Crystal record: Sr2La2Ag2Se5S (C2/m)

This crystal was modelled from SrLaAgSe3 (C2/m) by replacing 16.7% of the Se by S in an ordered pattern.

Structure relaxed by r2SCAN in our DFT code. Also run on that structure: the hybrid HSE06 (VASP). Relaxed separately: PBEsol (our DFT code).

Computing times, on virtual CPUs of a shared AMD EPYC server
Method | k-points | One run
r2SCAN (our DFT code) | 6×3×6 | 2.4 min on 1 CPU
PBEsol (our DFT code) | 6×3×6 | 83 s on 1 CPU
HSE06 (VASP) | 3×2×3 | not given
DD-RSH-CAM+SOC (our DFT code) | 3×2×3 | 4.1 min on 6 CPUs
One run is the wall time to compute the 12-atom cell from scratch, at fixed geometry with those k-points, plus any analysis of its bands, orbitals and charges, which differs between methods. One run of DD-RSH-CAM+SOC (our DFT code) leaves out the run for its permittivity.

The formation energy's elemental references include the S8 molecule.

Property | Method and value
Band gap (eV) | r2SCAN gives 1.38, HSE06 gives 1.85, PBEsol gives 0.90
Formation energy (eV/atom) | r2SCAN gives −1.795, PBEsol gives −1.542
Volume per atom (Å³) | r2SCAN gives 27.69, PBEsol gives 26.44
Mean static permittivity | r2SCAN gives 15.9
Bulk modulus (GPa) | PBEsol gives 48
Harmonic-mean electron mass (m_e) | r2SCAN gives 0.462, PBEsol gives 0.416

In r2SCAN the gap is nearly direct; the valence edge is mainly Se p and Ag d; the conduction edge is mainly La d.

At 0 K, r2SCAN finds no imaginary vibration at the zone centre. Its r2SCAN energy of mixing from SrLaAgSe3 and SrLaAgS3 in the C2/m structure is +8 meV/atom.

{"space_group": "C2/m (No. 12)", "abc_angstrom": [18.756, 4.225, 8.638], "angles": [90, 103.85, 90], "sites": [["S", "2a", 0, 0, 0], ["Se", "2d", 0, 0.5, 0.5], ["Se", "4i", 0.1703, 0, 0.3498], ["Se", "4i", 0.8242, 0, 0.1575], ["Sr", "4i", 0.6207, 0, 0.0692], ["Ag", "4i", 0.0256, 0, 0.717], ["La", "4i", 0.3357, 0, 0.4045]]}

Sr has 2 S at 3.05 and 4 Se at 3.18 to 3.21 Å; La has 6 Se at 2.97 to 3.02 Å; Ag has 1 S at 2.60 and 3 Se at 2.76 to 2.79 Å.